Relaxed structures: Ge2SbInTe5

The In and Ge atoms of Ge2SbInTe5 were arranged in different patterns on the sites that they share. All patterns used one cell of 18 atoms with 6 of these sites, and the atoms and the lattice relaxed.

Ge2SbInTe5 (P3m1), P3m1 order with 20% unlike pairs, relaxed in r2SCAN+rVV10:
{"group": "P3m1", "cell": {"a": 4.239, "c": 17.003}, "sites": [["Ge", "1b", "1/3", "2/3", 0.0992], ["Ge", "1c", "2/3", "1/3", 0.8988], ["In", "1a", 0, 0, 0.6844], ["Sb", "1a", 0, 0, 0.3163], ["Te", "1a", 0, 0, 0.9963], ["Te", "1b", "1/3", "2/3", 0.4161], ["Te", "1b", "1/3", "2/3", 0.7988], ["Te", "1c", "2/3", "1/3", 0.195], ["Te", "1c", "2/3", "1/3", 0.5952]]}

Ge2SbInTe5 (P3m1), P3m1 order with 20% unlike pairs, relaxed in rVV10:
{"group": "P3m1", "cell": {"a": 4.344, "c": 17.1}, "sites": [["Ge", "1b", "1/3", "2/3", 0.1023], ["Ge", "1c", "2/3", "1/3", 0.8968], ["In", "1a", 0, 0, 0.6787], ["Sb", "1a", 0, 0, 0.3232], ["Te", "1a", 0, 0, 0.9955], ["Te", "1b", "1/3", "2/3", 0.4233], ["Te", "1b", "1/3", "2/3", 0.794], ["Te", "1c", "2/3", "1/3", 0.1987], ["Te", "1c", "2/3", "1/3", 0.5875]]}

Ge2SbInTe5 (P3m1), P3m1 order with 40% unlike pairs, relaxed in r2SCAN+rVV10:
{"group": "P3m1", "cell": {"a": 4.237, "c": 17.001}, "sites": [["Ge", "1a", 0, 0, 0.3284], ["Ge", "1c", "2/3", "1/3", 0.8946], ["In", "1b", "1/3", "2/3", 0.1086], ["Sb", "1a", 0, 0, 0.678], ["Te", "1a", 0, 0, 0.9985], ["Te", "1b", "1/3", "2/3", 0.4114], ["Te", "1b", "1/3", "2/3", 0.8006], ["Te", "1c", "2/3", "1/3", 0.2017], ["Te", "1c", "2/3", "1/3", 0.5783]]}

Ge2SbInTe5 (P3m1), P3m1 order with 40% unlike pairs, relaxed in rVV10:
{"group": "P3m1", "cell": {"a": 4.34, "c": 17.185}, "sites": [["Ge", "1b", "1/3", "2/3", 0.3322], ["Ge", "1c", "2/3", "1/3", 0.893], ["In", "1a", 0, 0, 0.1099], ["Sb", "1b", "1/3", "2/3", 0.6732], ["Te", "1a", 0, 0, 0.416], ["Te", "1a", 0, 0, 0.7982], ["Te", "1b", "1/3", "2/3", 0.9991], ["Te", "1c", "2/3", "1/3", 0.2045], ["Te", "1c", "2/3", "1/3", 0.5738]]}

Ge2SbInTe5 (P3m1), P3m1 order with 30% unlike pairs, relaxed in r2SCAN+rVV10:
{"group": "P3m1", "cell": {"a": 4.239, "c": 34.131}, "sites": [["Ge", "1a", 0, 0, 0.1629], ["Ge", "1a", 0, 0, 0.6652], ["Ge", "1b", "1/3", "2/3", 0.9467], ["Ge", "1c", "2/3", "1/3", 0.5603], ["In", "1b", "1/3", "2/3", 0.4515], ["In", "1c", "2/3", "1/3", 0.0534], ["Sb", "1a", 0, 0, 0.337], ["Sb", "1a", 0, 0, 0.8389], ["Te", "1a", 0, 0, 0.4984], ["Te", "1a", 0, 0, 0.9986], ["Te", "1b", "1/3", "2/3", 0.0995], ["Te", "1b", "1/3", "2/3", 0.2876], ["Te", "1b", "1/3", "2/3", 0.602], ["Te", "1b", "1/3", "2/3", 0.7894], ["Te", "1c", "2/3", "1/3", 0.2041], ["Te", "1c", "2/3", "1/3", 0.398], ["Te", "1c", "2/3", "1/3", 0.7063], ["Te", "1c", "2/3", "1/3", 0.9001]]}

Ge2SbInTe5 (P3m1), P3m1 order with 30% unlike pairs, relaxed in rVV10:
{"group": "P3m1", "cell": {"a": 4.341, "c": 34.502}, "sites": [["Ge", "1a", 0, 0, 0.1651], ["Ge", "1a", 0, 0, 0.6674], ["Ge", "1b", "1/3", "2/3", 0.9462], ["Ge", "1c", "2/3", "1/3", 0.5605], ["In", "1b", "1/3", "2/3", 0.4503], ["In", "1c", "2/3", "1/3", 0.0543], ["Sb", "1a", 0, 0, 0.3348], ["Sb", "1a", 0, 0, 0.8368], ["Te", "1a", 0, 0, 0.4979], ["Te", "1a", 0, 0, 0.9992], ["Te", "1b", "1/3", "2/3", 0.1012], ["Te", "1b", "1/3", "2/3", 0.2854], ["Te", "1b", "1/3", "2/3", 0.6027], ["Te", "1b", "1/3", "2/3", 0.7874], ["Te", "1c", "2/3", "1/3", 0.2067], ["Te", "1c", "2/3", "1/3", 0.3964], ["Te", "1c", "2/3", "1/3", 0.7088], ["Te", "1c", "2/3", "1/3", 0.8991]]}

Ge2SbInTe5 (P3m1), P3m1 order with 10% unlike pairs, relaxed in r2SCAN+rVV10:
{"group": "P3m1", "cell": {"a": 4.217, "c": 34.152}, "sites": [["Ge", "1a", 0, 0, 0.662], ["Ge", "1b", "1/3", "2/3", 0.456], ["Ge", "1b", "1/3", "2/3", 0.9427], ["Ge", "1c", "2/3", "1/3", 0.5581], ["In", "1a", 0, 0, 0.1609], ["In", "1c", "2/3", "1/3", 0.0492], ["Sb", "1a", 0, 0, 0.346], ["Sb", "1a", 0, 0, 0.8343], ["Te", "1a", 0, 0, 0.5022], ["Te", "1a", 0, 0, 0.9967], ["Te", "1b", "1/3", "2/3", 0.1008], ["Te", "1b", "1/3", "2/3", 0.2949], ["Te", "1b", "1/3", "2/3", 0.6022], ["Te", "1b", "1/3", "2/3", 0.7845], ["Te", "1c", "2/3", "1/3", 0.2047], ["Te", "1c", "2/3", "1/3", 0.4036], ["Te", "1c", "2/3", "1/3", 0.7045], ["Te", "1c", "2/3", "1/3", 0.8967]]}

Ge2SbInTe5 (P3m1), P3m1 order with 10% unlike pairs, relaxed in rVV10:
{"group": "P3m1", "cell": {"a": 4.326, "c": 34.502}, "sites": [["Ge", "1a", 0, 0, 0.6649], ["Ge", "1b", "1/3", "2/3", 0.4538], ["Ge", "1b", "1/3", "2/3", 0.9435], ["Ge", "1c", "2/3", "1/3", 0.5587], ["In", "1a", 0, 0, 0.1642], ["In", "1c", "2/3", "1/3", 0.0514], ["Sb", "1a", 0, 0, 0.3411], ["Sb", "1a", 0, 0, 0.8335], ["Te", "1a", 0, 0, 0.4995], ["Te", "1a", 0, 0, 0.9984], ["Te", "1b", "1/3", "2/3", 0.1035], ["Te", "1b", "1/3", "2/3", 0.2896], ["Te", "1b", "1/3", "2/3", 0.6027], ["Te", "1b", "1/3", "2/3", 0.784], ["Te", "1c", "2/3", "1/3", 0.2087], ["Te", "1c", "2/3", "1/3", 0.3982], ["Te", "1c", "2/3", "1/3", 0.7074], ["Te", "1c", "2/3", "1/3", 0.8971]]}
